Relaxed structures: TaIrCo6

One point defect at a time was put into TaIrCo6: Co vacancy (next to 8 Co and 4 Ir); Ir-on-Ta antisite; Ta-on-Ir antisite. The perfect cell has 32 atoms. Its lattice was held, and the atoms relaxed.

A neutral Co vacancy (next to 8 Co and 4 Ir) in TaIrCo6 (P4/mmm), 32-atom cell, spin-polarized, relaxed in r2SCAN:
{"group": "I4/mmm", "cell": {"a": 7.226, "c": 14.675}, "sites": [["Co", "2a", 0, 0, 0], ["Co", "4c", 0, 0.5, 0], ["Co", "4d", 0, 0.5, 0.25], ["Co", "4e", 0, 0, 0.2474], ["Co", "16n", 0, 0.2445, 0.3784], ["Co", "16n", 0, 0.2507, 0.1205], ["Ir", "8h", 0.2445, 0.2445, 0.5], ["Ta", "8f", 0.25, 0.25, 0.25]]}

A neutral Co vacancy (next to 8 Co and 4 Ir) in TaIrCo6 (P4/mmm), 32-atom cell, spin-polarized, relaxed in PBEsol:
{"group": "I4/mmm", "cell": {"a": 7.13, "c": 14.376}, "sites": [["Co", "2a", 0, 0, 0], ["Co", "4c", 0, 0.5, 0], ["Co", "4d", 0, 0.5, 0.25], ["Co", "4e", 0, 0, 0.2522], ["Co", "16n", 0, 0.2484, 0.38], ["Co", "16n", 0, 0.2488, 0.1224], ["Ir", "8h", 0.248, 0.248, 0.5], ["Ta", "8f", 0.25, 0.25, 0.25]]}

A neutral Ir-on-Ta antisite in TaIrCo6 (P4/mmm), 32-atom cell, spin-polarized, relaxed in r2SCAN:
{"group": "I4/mmm", "cell": {"a": 7.226, "c": 14.675}, "sites": [["Co", "8f", 0.25, 0.25, 0.25], ["Co", "8h", 0.2462, 0.2462, 0], ["Co", "16n", 0, 0.2451, 0.1277], ["Co", "16n", 0, 0.2523, 0.3724], ["Ir", "2a", 0, 0, 0], ["Ir", "4d", 0, 0.5, 0.25], ["Ir", "4e", 0, 0, 0.2538], ["Ta", "2b", 0, 0, 0.5], ["Ta", "4c", 0, 0.5, 0]]}

A neutral Ir-on-Ta antisite in TaIrCo6 (P4/mmm), 32-atom cell, spin-polarized, relaxed in PBEsol:
{"group": "I4/mmm", "cell": {"a": 7.13, "c": 14.376}, "sites": [["Co", "8f", 0.25, 0.25, 0.25], ["Co", "8h", 0.2471, 0.2471, 0], ["Co", "16n", 0, 0.2477, 0.1264], ["Co", "16n", 0, 0.2501, 0.3725], ["Ir", "2a", 0, 0, 0], ["Ir", "4d", 0, 0.5, 0.25], ["Ir", "4e", 0, 0, 0.2512], ["Ta", "2b", 0, 0, 0.5], ["Ta", "4c", 0, 0.5, 0]]}

A neutral Ta-on-Ir antisite in TaIrCo6 (P4/mmm), 32-atom cell, spin-polarized, relaxed in r2SCAN:
{"group": "I4/mmm", "cell": {"a": 7.226, "c": 14.675}, "sites": [["Co", "8f", 0.25, 0.25, 0.25], ["Co", "8h", 0.2467, 0.2467, 0.5], ["Co", "16n", 0, 0.2473, 0.378], ["Co", "16n", 0, 0.2535, 0.1226], ["Ir", "2b", 0, 0, 0.5], ["Ir", "4c", 0, 0.5, 0], ["Ta", "2a", 0, 0, 0], ["Ta", "4d", 0, 0.5, 0.25], ["Ta", "4e", 0, 0, 0.2448]]}

A neutral Ta-on-Ir antisite in TaIrCo6 (P4/mmm), 32-atom cell, spin-polarized, relaxed in PBEsol:
{"group": "I4/mmm", "cell": {"a": 7.13, "c": 14.376}, "sites": [["Co", "8f", 0.25, 0.25, 0.25], ["Co", "8h", 0.2466, 0.2466, 0.5], ["Co", "16n", 0, 0.2488, 0.3784], ["Co", "16n", 0, 0.2552, 0.1226], ["Ir", "2b", 0, 0, 0.5], ["Ir", "4c", 0, 0.5, 0], ["Ta", "2a", 0, 0, 0], ["Ta", "4d", 0, 0.5, 0.25], ["Ta", "4e", 0, 0, 0.2476]]}
